Relaxed structures: In4PAsSb2

In In4PAsSb2, a fraction x of the In atoms was replaced by Al. Every composition used one cell of 8 atoms with 4 of these sites, and the atoms and the lattice relaxed.

In4PAsSb2 (I-42m), relaxed in LDA (CP2K):
{"group": "I-42m", "cell": {"a": 6.2, "c": 12.422}, "sites": [["As", "2b", 0, 0, 0.5], ["In", "8i", 0.2441, 0.2441, 0.8852], ["P", "2a", 0, 0, 0], ["Sb", "4d", 0, 0.5, 0.25]]}

AlIn3PAsSb2 (Cm), relaxed in r2SCAN (our DFT code):
{"group": "Cm", "cell": {"a": 8.7, "b": 8.759, "c": 7.546, "beta": 125.07}, "sites": [["Al", "2a", 0.1327, 0, 0.7783], ["As", "2a", 0.484, 0, 0.9905], ["In", "2a", 0.1378, 0.5, 0.7632], ["In", "4b", 0.1146, 0.2445, 0.2283], ["P", "2a", 0.0067, 0, 0.9909], ["Sb", "4b", 0.0048, 0.2359, 0.5102]]}

AlIn3PAsSb2 (Cm), relaxed in PBEsol (our DFT code):
{"group": "Cm", "cell": {"a": 8.662, "b": 8.719, "c": 7.515, "beta": 125.08}, "sites": [["Al", "2a", 0.1329, 0, 0.7792], ["As", "2a", 0.485, 0, 0.9905], ["In", "2a", 0.138, 0.5, 0.7628], ["In", "4b", 0.1144, 0.2444, 0.228], ["P", "2a", 0.006, 0, 0.9915], ["Sb", "4b", 0.0047, 0.2359, 0.51]]}

Al2In2PAsSb2 (Fmm2), relaxed in PBEsol (our DFT code):
{"group": "Fmm2", "cell": {"a": 8.495, "b": 8.603, "c": 12.111}, "sites": [["Al", "8d", 0.2428, 0, 0.8859], ["As", "4a", 0, 0, 0.4903], ["In", "8c", 0, 0.2446, 0.1135], ["P", "4a", 0, 0, 0.9911], ["Sb", "8b", 0.25, 0.25, 0.2599]]}

Al2In2PAsSb2 (Fmm2), relaxed in B1WC (VASP):
{"group": "Fmm2", "cell": {"a": 8.457, "b": 8.563, "c": 12.057}, "sites": [["Al", "8d", 0.2431, 0, 0.886], ["As", "4a", 0, 0, 0.4907], ["In", "8c", 0, 0.2446, 0.1136], ["P", "4a", 0, 0, 0.9912], ["Sb", "8b", 0.25, 0.25, 0.2595]]}

Al3InPAsSb2 (Cm), relaxed in r2SCAN (our DFT code):
{"group": "Cm", "cell": {"a": 8.466, "b": 8.416, "c": 7.312, "beta": 125.24}, "sites": [["Al", "2a", 0.1331, 0, 0.7779], ["Al", "4b", 0.1142, 0.2436, 0.2275], ["As", "2a", 0.4934, 0, 0.0098], ["In", "2a", 0.1394, 0.5, 0.7675], ["P", "2a", 0.0163, 0, 0.0096], ["Sb", "4b", 0.4947, 0.2635, 0.4901]]}

Al3InPAsSb2 (Cm), relaxed in PBEsol (our DFT code):
{"group": "Cm", "cell": {"a": 8.439, "b": 8.392, "c": 7.289, "beta": 125.24}, "sites": [["Al", "2a", 0.1332, 0, 0.7786], ["Al", "4b", 0.1141, 0.2433, 0.2272], ["As", "2a", 0.4941, 0, 0.0099], ["In", "2a", 0.1395, 0.5, 0.7673], ["P", "2a", 0.0154, 0, 0.0093], ["Sb", "4b", 0.4948, 0.2635, 0.4903]]}

Al4PAsSb2 (I-42m), relaxed in r2SCAN (our DFT code):
{"group": "I-42m", "cell": {"a": 5.87, "c": 11.77}, "sites": [["Al", "8i", 0.2438, 0.2438, 0.8866], ["As", "2b", 0, 0, 0.5], ["P", "2a", 0, 0, 0], ["Sb", "4d", 0, 0.5, 0.25]]}

Al4PAsSb2 (I-42m), relaxed in B1WC (VASP):
{"group": "I-42m", "cell": {"a": 5.835, "c": 11.698}, "sites": [["Al", "8i", 0.2436, 0.2436, 0.8869], ["As", "2b", 0, 0, 0.5], ["P", "2a", 0, 0, 0], ["Sb", "4d", 0, 0.5, 0.25]]}

Al4PAsSb2 (I-42m), relaxed in LDA (CP2K):
{"group": "I-42m", "cell": {"a": 5.812, "c": 11.632}, "sites": [["Al", "8i", 0.2437, 0.2437, 0.8863], ["As", "2b", 0, 0, 0.5], ["P", "2a", 0, 0, 0], ["Sb", "4d", 0, 0.5, 0.25]]}
